Relaxed structures from a DFT study of In on C's site in SiC (F-43m)

They can include metastable forms, forms that only their symmetry keeps from distorting, and reference structures, such as a clean host or a free molecule. Many lattices were held, and may come from another functional.

A supercell with the defect (31 C, 1 In and 32 Si atoms, charge +2, net moment 3 μB), relaxed in r2SCAN:
64
Lattice="0 8.7081 0 -8.7081 0 0 0 0 8.7081" pbc="T T T"
In -7.619 1.089 1.089
C -3.265 1.09 1.089
C -5.389 3.319 1.099
C -1.141 3.319 1.079
C -7.619 5.444 1.089
C -3.265 5.444 1.089
C -5.389 7.568 1.079
C -1.141 7.568 1.099
Si -4.334 2.18 2.18
Si -6.528 4.375 2.18
Si -2.212 4.39 2.188
Si -4.319 6.497 2.188
Si -0.002 6.512 2.18
Si -2.197 8.707 2.18
Si -0.261 2.439 2.439
Si -6.27 8.448 2.439
C -5.389 1.1 3.319
C -1.141 1.079 3.319
C -7.609 3.319 3.319
C -3.267 3.272 3.271
C -5.437 5.442 3.271
C -1.093 5.445 3.271
C -7.629 7.568 3.319
C -3.263 7.615 3.271
Si -6.528 2.18 4.375
Si -2.212 2.188 4.39
Si -4.35 4.359 4.358
Si -0.01 4.39 4.39
Si -6.52 6.497 4.39
Si -2.18 6.529 4.358
Si -4.319 8.699 4.39
Si -0.002 8.707 4.375
C -7.619 1.09 5.443
C -3.265 1.09 5.443
C -5.437 3.272 5.441
C -1.093 3.272 5.445
C -7.619 5.444 5.443
C -3.265 5.444 5.443
C -5.437 7.615 5.445
C -1.093 7.615 5.441
Si -4.319 2.188 6.496
Si -0.002 2.18 6.512
Si -6.52 4.39 6.496
Si -2.18 4.359 6.528
Si -4.35 6.529 6.528
Si -0.01 6.497 6.496
Si -6.528 8.707 6.512
Si -2.212 8.699 6.497
C -5.389 1.079 7.567
C -1.141 1.1 7.567
C -7.629 3.319 7.567
C -3.263 3.272 7.615
C -5.437 5.445 7.615
C -1.093 5.442 7.615
C -7.609 7.568 7.567
C -3.267 7.615 7.615
Si -6.27 2.439 8.448
Si -0.261 8.448 8.448
Si -2.197 2.18 8.706
Si -4.319 4.39 8.698
Si -0.002 4.375 8.706
Si -6.528 6.512 8.706
Si -2.212 6.497 8.698
Si -4.334 8.707 8.706

A supercell with the defect (107 C, 1 In and 108 Si atoms, charge +2, net moment 3 μB), relaxed in r2SCAN:
216
Lattice="0 13.0622 0 -13.0622 0 0 0 0 13.0622" pbc="T T T"
In -11.974 1.089 1.089
C -7.614 1.089 1.089
C -3.272 1.089 1.089
C -9.737 3.326 1.097
C -5.443 3.269 1.089
C -1.151 3.328 1.081
C -11.974 5.449 1.089
C -7.596 5.467 1.094
C -3.291 5.468 1.084
C -9.794 7.62 1.089
C -5.443 7.62 1.088
C -1.093 7.62 1.089
C -11.974 9.791 1.089
C -7.595 9.772 1.084
C -3.291 9.772 1.094
C -9.735 11.912 1.081
C -1.15 11.913 1.097
C -5.443 11.97 1.089
Si -8.676 2.181 2.181
Si -4.363 2.182 2.182
Si -10.882 4.387 2.181
Si -6.523 4.363 2.181
Si -2.233 4.41 2.189
Si -8.7 6.54 2.181
Si -4.367 6.544 2.183
Si -0.005 6.54 2.182
Si -10.881 8.7 2.182
Si -6.519 8.696 2.183
Si -2.186 8.7 2.182
Si -8.653 10.83 2.189
Si -4.362 10.877 2.182
Si -0.004 10.854 2.181
Si -6.523 13.058 2.182
Si -2.209 13.059 2.181
Si -0.267 2.445 2.444
Si -10.617 12.796 2.444
C -9.735 1.097 3.328
C -5.443 1.089 3.27
C -1.15 1.081 3.327
C -11.966 3.328 3.328
C -7.613 3.271 3.271
C -3.277 3.273 3.274
C -9.792 5.45 3.271
C -5.444 5.448 3.271
C -1.097 5.454 3.274
C -11.974 7.62 3.27
C -7.615 7.619 3.271
C -3.271 7.62 3.271
C -9.79 9.786 3.274
C -5.443 9.792 3.271
C -1.094 9.79 3.271
C -11.982 11.913 3.327
C -7.609 11.966 3.274
C -3.273 11.969 3.271
Si -10.882 2.181 4.387
Si -6.523 2.182 4.362
Si -2.233 2.188 4.41
Si -8.704 4.359 4.359
Si -4.364 4.365 4.365
Si -0.012 4.41 4.41
Si -10.881 6.54 4.362
Si -6.53 6.533 4.36
Si -2.188 6.542 4.365
Si -8.698 8.698 4.365
Si -4.356 8.707 4.36
Si -0.005 8.7 4.363
Si -10.875 10.83 4.41
Si -6.521 10.875 4.365
Si -2.182 10.881 4.359
Si -8.653 13.051 4.41
Si -4.362 13.058 4.363
Si -0.004 13.059 4.386
C -11.974 1.089 5.449
C -5.444 3.27 5.448
C -7.619 5.444 5.445
C -3.27 5.447 5.447
C -9.793 7.619 5.448
C -5.443 7.62 5.446
C -1.094 7.62 5.448
C -7.616 9.793 5.447
C -3.268 9.795 5.445
C -5.443 11.969 5.448
C -1.094 11.969 5.45
C -7.595 1.094 5.468
C -3.291 1.084 5.468
C -9.792 3.271 5.45
C -1.097 3.273 5.454
C -11.969 5.468 5.468
C -11.979 9.772 5.468
C -9.79 11.966 5.454
Si -8.7 2.182 6.54
Si -4.366 2.182 6.543
Si -0.005 2.182 6.54
Si -10.881 4.362 6.54
Si -6.53 4.36 6.533
Si -2.188 4.365 6.541
Si -8.703 6.533 6.533
Si -4.358 6.535 6.535
Si -0.006 6.544 6.544
Si -10.881 8.696 6.543
Si -6.528 8.705 6.535
Si -2.183 8.707 6.533
Si -8.698 10.874 6.541
Si -4.356 10.879 6.533
Si -0.005 10.877 6.539
Si -10.881 13.058 6.54
Si -6.519 13.057 6.544
Si -2.186 13.058 6.539
C -9.794 1.089 7.62
C -5.443 1.089 7.62
C -1.093 1.089 7.62
C -11.974 3.269 7.62
C -7.615 3.27 7.62
C -3.271 3.27 7.621
C -9.793 5.448 7.62
C -5.443 5.445 7.62
C -1.094 5.448 7.621
C -11.974 7.62 7.62
C -7.618 7.62 7.62
C -3.269 7.62 7.62
C -9.793 9.792 7.621
C -5.443 9.794 7.62
C -1.094 9.792 7.62
C -11.974 11.97 7.62
C -7.615 11.969 7.621
C -3.271 11.969 7.62
Si -10.881 2.182 8.7
Si -6.519 2.182 8.696
Si -2.185 2.182 8.7
Si -8.697 4.365 8.698
Si -4.356 4.36 8.707
Si -0.004 4.363 8.7
Si -10.881 6.543 8.696
Si -6.528 6.535 8.705
Si -2.183 6.533 8.707
Si -8.703 8.707 8.707
Si -4.358 8.705 8.705
Si -0.006 8.696 8.696
Si -10.881 10.878 8.7
Si -6.53 10.879 8.707
Si -2.188 10.875 8.698
Si -8.7 13.058 8.7
Si -4.367 13.057 8.696
Si -0.005 13.058 8.7
C -11.974 1.089 9.791
C -7.596 1.084 9.773
C -3.291 1.094 9.772
C -9.789 3.273 9.786
C -5.443 3.27 9.792
C -1.094 3.271 9.79
C -7.616 5.447 9.793
C -3.268 5.444 9.796
C -11.979 5.467 9.773
C -9.793 7.62 9.792
C -5.443 7.62 9.795
C -1.094 7.619 9.792
C -11.969 9.772 9.772
C -7.619 9.795 9.796
C -3.27 9.793 9.793
C -9.792 11.969 9.79
C -5.444 11.969 9.792
C -1.097 11.966 9.786
Si -8.653 2.188 10.83
Si -10.874 4.41 10.83
Si -0.012 10.83 10.83
Si -2.233 13.051 10.83
Si -4.363 2.182 10.877
Si -0.004 2.181 10.853
Si -6.521 4.365 10.874
Si -2.182 4.359 10.881
Si -8.697 6.541 10.874
Si -4.356 6.533 10.88
Si -0.004 6.54 10.877
Si -10.881 8.7 10.877
Si -6.53 8.707 10.88
Si -2.188 8.698 10.875
Si -8.704 10.881 10.881
Si -4.364 10.874 10.875
Si -10.882 13.059 10.853
Si -6.523 13.058 10.877
C -9.737 1.081 11.914
C -1.151 1.097 11.912
C -11.982 3.326 11.914
C -11.966 11.912 11.912
C -5.443 1.089 11.971
C -7.609 3.273 11.966
C -3.273 3.271 11.969
C -5.443 5.448 11.97
C -1.094 5.45 11.969
C -9.789 5.454 11.966
C -11.974 7.62 11.971
C -7.615 7.62 11.97
C -3.271 7.619 11.97
C -9.792 9.79 11.969
C -5.444 9.792 11.97
C -1.097 9.786 11.966
C -7.613 11.969 11.969
C -3.277 11.966 11.966
Si -10.616 2.447 12.793
Si -0.267 12.796 12.794
Si -6.523 2.182 13.058
Si -2.21 2.181 13.059
Si -8.653 4.41 13.051
Si -4.363 4.362 13.058
Si -0.004 4.387 13.059
Si -10.881 6.54 13.058
Si -6.519 6.543 13.058
Si -2.185 6.54 13.058
Si -8.7 8.7 13.058
Si -4.366 8.696 13.058
Si -0.005 8.7 13.058
Si -2.233 10.83 13.052
Si -10.882 10.853 13.059
Si -6.523 10.878 13.058
Si -8.676 13.059 13.059
Si -4.363 13.058 13.058

A supercell with the defect (31 C, 1 In and 32 Si atoms, charge +2, net moment 3 μB), relaxed in HSE06 with r2SCAN's correction to the forces for the k-mesh:
64
Lattice="0 8.6873 0 -8.6873 0 0 0 0 8.6873" pbc="T T T"
In -7.602 1.087 1.087
C -3.26 1.086 1.088
C -5.379 3.311 1.099
C -1.141 3.31 1.077
C -7.604 5.429 1.088
C -3.26 5.43 1.088
C -5.379 7.549 1.077
C -1.141 7.548 1.099
Si -2.192 -0.001 2.174
Si -4.325 2.175 2.174
Si -6.514 4.365 2.174
Si -2.208 4.381 2.182
Si -4.309 6.482 2.182
Si -0.003 6.498 2.174
Si -0.266 2.439 2.438
Si -6.25 8.423 2.438
C -5.379 1.096 3.312
C -1.141 1.075 3.313
C -7.593 3.31 3.312
C -3.261 3.262 3.265
C -5.427 5.428 3.265
C -1.093 5.43 3.265
C -7.614 7.548 3.313
C -3.259 7.596 3.265
Si -4.341 4.349 4.347
Si -2.176 6.514 4.347
Si -0.003 -0.001 4.364
Si -6.514 2.176 4.363
Si -2.208 2.183 4.38
Si -0.01 4.381 4.379
Si -6.506 6.481 4.38
Si -4.309 8.679 4.379
C -7.604 1.086 5.432
C -3.26 1.086 5.432
C -5.427 3.262 5.431
C -1.093 3.262 5.433
C -7.604 5.43 5.432
C -3.26 5.429 5.432
C -5.427 7.596 5.433
C -1.093 7.596 5.431
Si -6.514 -0.001 6.496
Si -4.308 2.184 6.48
Si -0.003 2.175 6.496
Si -2.176 4.349 6.512
Si -6.506 4.381 6.48
Si -4.341 6.514 6.512
Si -0.01 6.482 6.48
Si -2.208 8.679 6.48
C -5.379 1.075 7.55
C -1.141 1.096 7.551
C -7.615 3.311 7.55
C -3.259 3.262 7.599
C -5.427 5.431 7.599
C -1.093 5.428 7.599
C -7.593 7.549 7.551
C -3.261 7.596 7.599
Si -6.249 2.441 8.42
Si -0.266 8.424 8.422
Si -4.325 -0.001 8.686
Si -2.192 2.176 8.686
Si -4.308 4.381 8.678
Si -0.003 4.365 8.686
Si -6.514 6.498 8.686
Si -2.208 6.482 8.678

A supercell with the defect (31 C, 1 In and 32 Si atoms, charge +2, net moment 3 μB), relaxed in PBEsol with r2SCAN's correction to the forces for the k-mesh:
64
Lattice="0 8.7165 0 -8.7165 0 0 0 0 8.7165" pbc="T T T"
In -7.629 1.09 1.092
C -3.271 1.089 1.092
C -5.398 3.32 1.106
C -1.146 3.322 1.078
C -7.629 5.448 1.092
C -3.271 5.447 1.091
C -5.396 7.573 1.078
C -1.144 7.575 1.106
Si -2.198 -0.001 2.182
Si -4.339 2.183 2.182
Si -6.536 4.38 2.182
Si -2.215 4.395 2.19
Si -4.323 6.504 2.19
Si -0.003 6.52 2.182
Si -0.269 2.45 2.448
Si -6.269 8.45 2.448
C -5.396 1.103 3.324
C -1.144 1.075 3.323
C -7.615 3.322 3.324
C -3.272 3.273 3.276
C -5.445 5.447 3.276
C -1.097 5.449 3.276
C -7.643 7.575 3.323
C -3.27 7.622 3.276
Si -0.003 -0.001 4.377
Si -6.536 2.183 4.378
Si -2.214 2.192 4.393
Si -4.355 4.363 4.362
Si -0.011 4.395 4.394
Si -6.527 6.505 4.393
Si -2.183 6.536 4.362
Si -4.323 8.707 4.394
C -7.629 1.089 5.45
C -5.446 3.273 5.449
C -3.271 5.448 5.45
C -1.097 7.622 5.449
C -3.271 1.09 5.45
C -1.097 3.273 5.451
C -7.628 5.447 5.45
C -5.445 7.622 5.451
Si -4.324 2.192 6.503
Si -0.003 2.183 6.518
Si -6.527 4.394 6.503
Si -2.183 4.363 6.534
Si -4.355 6.535 6.534
Si -0.012 6.504 6.502
Si -6.536 8.716 6.518
Si -2.215 8.707 6.502
C -5.398 1.075 7.577
C -1.145 1.103 7.575
C -7.644 3.32 7.577
C -3.27 3.273 7.625
C -5.446 5.448 7.625
C -1.097 5.447 7.624
C -7.615 7.573 7.575
C -3.272 7.622 7.624
Si -6.268 2.45 8.447
Si -0.268 8.45 8.448
Si -2.199 2.183 8.714
Si -4.324 4.394 8.706
Si -0.003 4.38 8.715
Si -6.536 6.52 8.714
Si -2.214 6.505 8.706
Si -4.339 8.716 8.715
